Relaxed structures: SrTaO3

In SrTaO3, a fraction x of the Ta atoms was replaced by Nb. Every composition used one cell of 15 atoms with 3 of these sites, and the atoms and the lattice relaxed.

SrTaO3 (R-3m), relaxed in r2SCAN:
{"group": "R-3m", "cell": {"a": 5.7, "c": 6.984}, "sites": [["O", "9d", 0, 0.5, 0.5], ["Sr", "3b", 0, 0, 0.5], ["Ta", "3a", 0, 0, 0]]}

SrTaO3 (R-3m), relaxed in PBEsol:
{"group": "R-3m", "cell": {"a": 5.681, "c": 6.96}, "sites": [["O", "9d", 0, 0.5, 0.5], ["Sr", "3b", 0, 0, 0.5], ["Ta", "3a", 0, 0, 0]]}

SrTaO3 (R-3m), relaxed in r2SCAN+rVV10:
{"group": "R-3m", "cell": {"a": 5.686, "c": 6.966}, "sites": [["O", "9d", 0, 0.5, 0.5], ["Sr", "3b", 0, 0, 0.5], ["Ta", "3a", 0, 0, 0]]}

Sr3Ta2NbO9 (P-3m1), relaxed in PBEsol:
{"group": "P-3m1", "cell": {"a": 5.683, "c": 6.964}, "sites": [["Nb", "1b", 0, 0, 0.5], ["O", "3e", 0, 0.5, 0], ["O", "6i", 0.1681, 0.3361, 0.6682], ["Sr", "1a", 0, 0, 0], ["Sr", "2d", "1/3", "2/3", 0.3367], ["Ta", "2d", "1/3", "2/3", 0.8314]]}

Sr3Ta2NbO9 (P-3m1), relaxed in r2SCAN+rVV10:
{"group": "P-3m1", "cell": {"a": 5.692, "c": 6.976}, "sites": [["Nb", "1b", 0, 0, 0.5], ["O", "3e", 0, 0.5, 0], ["O", "6i", 0.1684, 0.3369, 0.3312], ["Sr", "1a", 0, 0, 0], ["Sr", "2d", "1/3", "2/3", 0.6638], ["Ta", "2d", "1/3", "2/3", 0.1687]]}

Sr3TaNb2O9 (P-3m1), relaxed in PBEsol:
{"group": "P-3m1", "cell": {"a": 5.684, "c": 6.963}, "sites": [["Nb", "2d", "1/3", "2/3", 0.1641], ["O", "3e", 0, 0.5, 0], ["O", "6i", 0.1654, 0.3307, 0.3345], ["Sr", "1a", 0, 0, 0], ["Sr", "2d", "1/3", "2/3", 0.6691], ["Ta", "1b", 0, 0, 0.5]]}

Sr3TaNb2O9 (P-3m1), relaxed in r2SCAN+rVV10:
{"group": "P-3m1", "cell": {"a": 5.695, "c": 6.977}, "sites": [["Nb", "2d", "1/3", "2/3", 0.1639], ["O", "3e", 0, 0.5, 0], ["O", "6i", 0.165, 0.33, 0.3351], ["Sr", "1a", 0, 0, 0], ["Sr", "2d", "1/3", "2/3", 0.6685], ["Ta", "1b", 0, 0, 0.5]]}

SrNbO3 (R-3m), relaxed in r2SCAN:
{"group": "R-3m", "cell": {"a": 5.709, "c": 6.994}, "sites": [["Nb", "3a", 0, 0, 0], ["O", "9d", 0, 0.5, 0.5], ["Sr", "3b", 0, 0, 0.5]]}

SrNbO3 (R-3m), relaxed in r2SCAN+rVV10:
{"group": "R-3m", "cell": {"a": 5.695, "c": 6.977}, "sites": [["Nb", "3a", 0, 0, 0], ["O", "9d", 0, 0.5, 0.5], ["Sr", "3b", 0, 0, 0.5]]}
